Relaxed structures: Au2Ag3In5Sn2

Biaxial strain was applied to Au2Ag3In5Sn2 in the (001) plane. Positive strain is tensile. Indices refer to the conventional cell of the ordered crystal (Cm). The atoms and the rest of the lattice relaxed, so that the only stress is the imposed one.

Au2Ag3In5Sn2 (Cm), -1% biaxial strain in the (001) plane, relaxed in PBEsol (VASP):
{"group": "Cm", "cell": {"a": 10.175, "b": 4.478, "c": 12.03, "beta": 108.81}, "sites": [["Ag", "2a", 0.0302, 0, 0.0232], ["Ag", "2a", 0.175, 0.5, 0.6681], ["Ag", "2a", 0.2885, 0, 0.2946], ["Au", "2a", 0.1319, 0.5, 0.1764], ["Au", "2a", 0.3422, 0, 0.0722], ["In", "2a", 0.0302, 0, 0.4985], ["In", "2a", 0.1875, 0.5, 0.415], ["In", "2a", 0.3282, 0, 0.8331], ["In", "2a", 0.3626, 0, 0.5729], ["In", "2a", 0.4446, 0.5, 0.2315], ["Sn", "2a", 0.1817, 0.5, 0.9536], ["Sn", "2a", 0.4974, 0.5, 0.761]]}

Au2Ag3In5Sn2 (Cm), +1% biaxial strain in the (001) plane, relaxed in PBEsol (VASP):
{"group": "Cm", "cell": {"a": 10.38, "b": 4.569, "c": 11.611, "beta": 108.18}, "sites": [["Ag", "2a", 0.0358, 0, 0.0275], ["Ag", "2a", 0.1736, 0.5, 0.6766], ["Ag", "2a", 0.2731, 0, 0.2844], ["Au", "2a", 0.1186, 0.5, 0.1804], ["Au", "2a", 0.3396, 0, 0.0659], ["In", "2a", 0.0506, 0, 0.5057], ["In", "2a", 0.2061, 0.5, 0.4272], ["In", "2a", 0.3212, 0, 0.8223], ["In", "2a", 0.3793, 0, 0.5622], ["In", "2a", 0.4327, 0.5, 0.2315], ["Sn", "2a", 0.1779, 0.5, 0.9531], ["Sn", "2a", 0.4914, 0.5, 0.7631]]}

Au2Ag3In5Sn2 (Cm), +2% biaxial strain in the (001) plane, relaxed in PBEsol (VASP):
{"group": "Cm", "cell": {"a": 10.483, "b": 4.614, "c": 11.475, "beta": 108.4}, "sites": [["Ag", "2a", 0.0389, 0, 0.0294], ["Ag", "2a", 0.1737, 0.5, 0.6786], ["Ag", "2a", 0.2675, 0, 0.2829], ["Au", "2a", 0.1151, 0.5, 0.1805], ["Au", "2a", 0.3383, 0, 0.0658], ["In", "2a", 0.0566, 0, 0.5079], ["In", "2a", 0.2108, 0.5, 0.4303], ["In", "2a", 0.3204, 0, 0.8203], ["In", "2a", 0.3845, 0, 0.5581], ["In", "2a", 0.4282, 0.5, 0.2309], ["Sn", "2a", 0.1776, 0.5, 0.9526], ["Sn", "2a", 0.4885, 0.5, 0.7628]]}

Au2Ag3In5Sn2 (Cm), +2% biaxial strain in the (001) plane, other dimensions held, relaxed in PBEsol (VASP):
{"group": "Cm", "cell": {"a": 10.482, "b": 4.614, "c": 11.819, "beta": 108.64}, "sites": [["Ag", "2a", 0.0339, 0, 0.03], ["Ag", "2a", 0.1786, 0.5, 0.6726], ["Ag", "2a", 0.2679, 0, 0.2783], ["Au", "2a", 0.1135, 0.5, 0.1808], ["Au", "2a", 0.3366, 0, 0.0644], ["In", "2a", 0.0584, 0, 0.5074], ["In", "2a", 0.2159, 0.5, 0.4254], ["In", "2a", 0.3161, 0, 0.8225], ["In", "2a", 0.3866, 0, 0.5634], ["In", "2a", 0.4309, 0.5, 0.2318], ["Sn", "2a", 0.1737, 0.5, 0.9572], ["Sn", "2a", 0.488, 0.5, 0.7661]]}
